Relaxed structures: AgAl7

In AgAl7, every Ag atom was replaced by Cu, Ru or Rh. Each began in the structure of AgAl7, and the atoms and the lattice relaxed within its symmetry.

AgAl7 (P4/mmm), relaxed in BEEF-vdW (VASP):
{"group": "P4/mmm", "cell": {"a": 4.047, "c": 8.128}, "sites": [["Ag", "1a", 0, 0, 0], ["Al", "1b", 0, 0, 0.5], ["Al", "1c", 0.5, 0.5, 0], ["Al", "1d", 0.5, 0.5, 0.5], ["Al", "4i", 0, 0.5, 0.252]]}

AgAl7 (P4/mmm), relaxed in LDA (Quantum ESPRESSO):
{"group": "P4/mmm", "cell": {"a": 3.988, "c": 7.975}, "sites": [["Ag", "1a", 0, 0, 0], ["Al", "1b", 0, 0, 0.5], ["Al", "1c", 0.5, 0.5, 0], ["Al", "1d", 0.5, 0.5, 0.5], ["Al", "4i", 0, 0.5, 0.2489]]}

AgAl7 (P4/mmm), relaxed in TPSS (VASP):
{"group": "P4/mmm", "cell": {"a": 4.023, "c": 8.066}, "sites": [["Ag", "1a", 0, 0, 0], ["Al", "1b", 0, 0, 0.5], ["Al", "1c", 0.5, 0.5, 0], ["Al", "1d", 0.5, 0.5, 0.5], ["Al", "4i", 0, 0.5, 0.2503]]}

AgAl7 (P4/mmm), relaxed in HSE06 (VASP):
{"group": "P4/mmm", "cell": {"a": 4.036, "c": 8.113}, "sites": [["Ag", "1a", 0, 0, 0], ["Al", "1b", 0, 0, 0.5], ["Al", "1c", 0.5, 0.5, 0], ["Al", "1d", 0.5, 0.5, 0.5], ["Al", "4i", 0, 0.5, 0.2521]]}

AgAl7 (P4/mmm), relaxed in HSEsol (VASP):
{"group": "P4/mmm", "cell": {"a": 4.013, "c": 8.05}, "sites": [["Ag", "1a", 0, 0, 0], ["Al", "1b", 0, 0, 0.5], ["Al", "1c", 0.5, 0.5, 0], ["Al", "1d", 0.5, 0.5, 0.5], ["Al", "4i", 0, 0.5, 0.2513]]}

AgAl7 (P4/mmm), relaxed in vdW-DF (SIESTA):
{"group": "P4/mmm", "cell": {"a": 4.109, "c": 8.254}, "sites": [["Ag", "1a", 0, 0, 0], ["Al", "1b", 0, 0, 0.5], ["Al", "1c", 0.5, 0.5, 0], ["Al", "1d", 0.5, 0.5, 0.5], ["Al", "4i", 0, 0.5, 0.2513]]}

CuAl7 (P4/mmm), relaxed in BEEF-vdW (VASP):
{"group": "P4/mmm", "cell": {"a": 3.978, "c": 7.935}, "sites": [["Al", "1b", 0, 0, 0.5], ["Al", "1c", 0.5, 0.5, 0], ["Al", "1d", 0.5, 0.5, 0.5], ["Al", "4i", 0, 0.5, 0.2425], ["Cu", "1a", 0, 0, 0]]}

CuAl7 (P4/mmm), relaxed in LDA (Quantum ESPRESSO):
{"group": "P4/mmm", "cell": {"a": 3.919, "c": 7.807}, "sites": [["Al", "1b", 0, 0, 0.5], ["Al", "1c", 0.5, 0.5, 0], ["Al", "1d", 0.5, 0.5, 0.5], ["Al", "4i", 0, 0.5, 0.2399], ["Cu", "1a", 0, 0, 0]]}

CuAl7 (P4/mmm), relaxed in vdW-DF (SIESTA):
{"group": "P4/mmm", "cell": {"a": 4.025, "c": 8.032}, "sites": [["Al", "1b", 0, 0, 0.5], ["Al", "1c", 0.5, 0.5, 0], ["Al", "1d", 0.5, 0.5, 0.5], ["Al", "4i", 0, 0.5, 0.241], ["Cu", "1a", 0, 0, 0]]}

RuAl7 (P4/mmm), relaxed in PBEsol (VASP):
{"group": "P4/mmm", "cell": {"a": 3.907, "c": 7.937}, "sites": [["Al", "1b", 0, 0, 0.5], ["Al", "1c", 0.5, 0.5, 0], ["Al", "1d", 0.5, 0.5, 0.5], ["Al", "4i", 0, 0.5, 0.2346], ["Ru", "1a", 0, 0, 0]]}

RuAl7 (P4/mmm), relaxed in BEEF-vdW (VASP):
{"group": "P4/mmm", "cell": {"a": 3.925, "c": 7.981}, "sites": [["Al", "1b", 0, 0, 0.5], ["Al", "1c", 0.5, 0.5, 0], ["Al", "1d", 0.5, 0.5, 0.5], ["Al", "4i", 0, 0.5, 0.2369], ["Ru", "1a", 0, 0, 0]]}

RuAl7 (P4/mmm), relaxed in LDA (Quantum ESPRESSO):
{"group": "P4/mmm", "cell": {"a": 3.875, "c": 7.87}, "sites": [["Al", "1b", 0, 0, 0.5], ["Al", "1c", 0.5, 0.5, 0], ["Al", "1d", 0.5, 0.5, 0.5], ["Al", "4i", 0, 0.5, 0.2345], ["Ru", "1a", 0, 0, 0]]}

RuAl7 (P4/mmm), relaxed in vdW-DF (SIESTA):
{"group": "P4/mmm", "cell": {"a": 3.975, "c": 8.077}, "sites": [["Al", "1b", 0, 0, 0.5], ["Al", "1c", 0.5, 0.5, 0], ["Al", "1d", 0.5, 0.5, 0.5], ["Al", "4i", 0, 0.5, 0.2353], ["Ru", "1a", 0, 0, 0]]}

RhAl7 (P4/mmm), relaxed in PBEsol (VASP):
{"group": "P4/mmm", "cell": {"a": 3.934, "c": 7.873}, "sites": [["Al", "1b", 0, 0, 0.5], ["Al", "1c", 0.5, 0.5, 0], ["Al", "1d", 0.5, 0.5, 0.5], ["Al", "4i", 0, 0.5, 0.2365], ["Rh", "1a", 0, 0, 0]]}

RhAl7 (P4/mmm), relaxed in BEEF-vdW (VASP):
{"group": "P4/mmm", "cell": {"a": 3.954, "c": 7.922}, "sites": [["Al", "1b", 0, 0, 0.5], ["Al", "1c", 0.5, 0.5, 0], ["Al", "1d", 0.5, 0.5, 0.5], ["Al", "4i", 0, 0.5, 0.2391], ["Rh", "1a", 0, 0, 0]]}

RhAl7 (P4/mmm), relaxed in LDA (Quantum ESPRESSO):
{"group": "P4/mmm", "cell": {"a": 3.901, "c": 7.809}, "sites": [["Al", "1b", 0, 0, 0.5], ["Al", "1c", 0.5, 0.5, 0], ["Al", "1d", 0.5, 0.5, 0.5], ["Al", "4i", 0, 0.5, 0.2363], ["Rh", "1a", 0, 0, 0]]}

RhAl7 (P4/mmm), relaxed in TPSS (VASP):
{"group": "P4/mmm", "cell": {"a": 3.937, "c": 7.886}, "sites": [["Al", "1b", 0, 0, 0.5], ["Al", "1c", 0.5, 0.5, 0], ["Al", "1d", 0.5, 0.5, 0.5], ["Al", "4i", 0, 0.5, 0.2382], ["Rh", "1a", 0, 0, 0]]}

RhAl7 (P4/mmm), relaxed in HSE06 (VASP):
{"group": "P4/mmm", "cell": {"a": 3.938, "c": 7.874}, "sites": [["Al", "1b", 0, 0, 0.5], ["Al", "1c", 0.5, 0.5, 0], ["Al", "1d", 0.5, 0.5, 0.5], ["Al", "4i", 0, 0.5, 0.2366], ["Rh", "1a", 0, 0, 0]]}

RhAl7 (P4/mmm), relaxed in HSEsol (VASP):
{"group": "P4/mmm", "cell": {"a": 3.917, "c": 7.835}, "sites": [["Al", "1b", 0, 0, 0.5], ["Al", "1c", 0.5, 0.5, 0], ["Al", "1d", 0.5, 0.5, 0.5], ["Al", "4i", 0, 0.5, 0.2363], ["Rh", "1a", 0, 0, 0]]}

RhAl7 (P4/mmm), relaxed in vdW-DF (SIESTA):
{"group": "P4/mmm", "cell": {"a": 4.004, "c": 8.008}, "sites": [["Al", "1b", 0, 0, 0.5], ["Al", "1c", 0.5, 0.5, 0], ["Al", "1d", 0.5, 0.5, 0.5], ["Al", "4i", 0, 0.5, 0.2373], ["Rh", "1a", 0, 0, 0]]}

CuAl7 (P4/mmm), held on the lattice of AgAl7, relaxed in r2SCAN (VASP):
{"group": "P4/mmm", "cell": {"a": 4.006, "c": 8.034}, "sites": [["Al", "1b", 0, 0, 0.5], ["Al", "1c", 0.5, 0.5, 0], ["Al", "1d", 0.5, 0.5, 0.5], ["Al", "4i", 0, 0.5, 0.2411], ["Cu", "1a", 0, 0, 0]]}

CuAl7 (P4/mmm), held on the lattice of AgAl7, relaxed in PBEsol (VASP):
{"group": "P4/mmm", "cell": {"a": 4.022, "c": 8.051}, "sites": [["Al", "1b", 0, 0, 0.5], ["Al", "1c", 0.5, 0.5, 0], ["Al", "1d", 0.5, 0.5, 0.5], ["Al", "4i", 0, 0.5, 0.2398], ["Cu", "1a", 0, 0, 0]]}

CuAl7 (P4/mmm), held on the lattice of AgAl7, relaxed in BEEF-vdW (VASP):
{"group": "P4/mmm", "cell": {"a": 4.047, "c": 8.128}, "sites": [["Al", "1b", 0, 0, 0.5], ["Al", "1c", 0.5, 0.5, 0], ["Al", "1d", 0.5, 0.5, 0.5], ["Al", "4i", 0, 0.5, 0.2422], ["Cu", "1a", 0, 0, 0]]}

CuAl7 (P4/mmm), held on the lattice of AgAl7, relaxed in LDA (Quantum ESPRESSO):
{"group": "P4/mmm", "cell": {"a": 3.988, "c": 7.975}, "sites": [["Al", "1b", 0, 0, 0.5], ["Al", "1c", 0.5, 0.5, 0], ["Al", "1d", 0.5, 0.5, 0.5], ["Al", "4i", 0, 0.5, 0.2389], ["Cu", "1a", 0, 0, 0]]}

CuAl7 (P4/mmm), held on the lattice of AgAl7, relaxed in vdW-DF (SIESTA):
{"group": "P4/mmm", "cell": {"a": 4.109, "c": 8.255}, "sites": [["Al", "1b", 0, 0, 0.5], ["Al", "1c", 0.5, 0.5, 0], ["Al", "1d", 0.5, 0.5, 0.5], ["Al", "4i", 0, 0.5, 0.2395], ["Cu", "1a", 0, 0, 0]]}
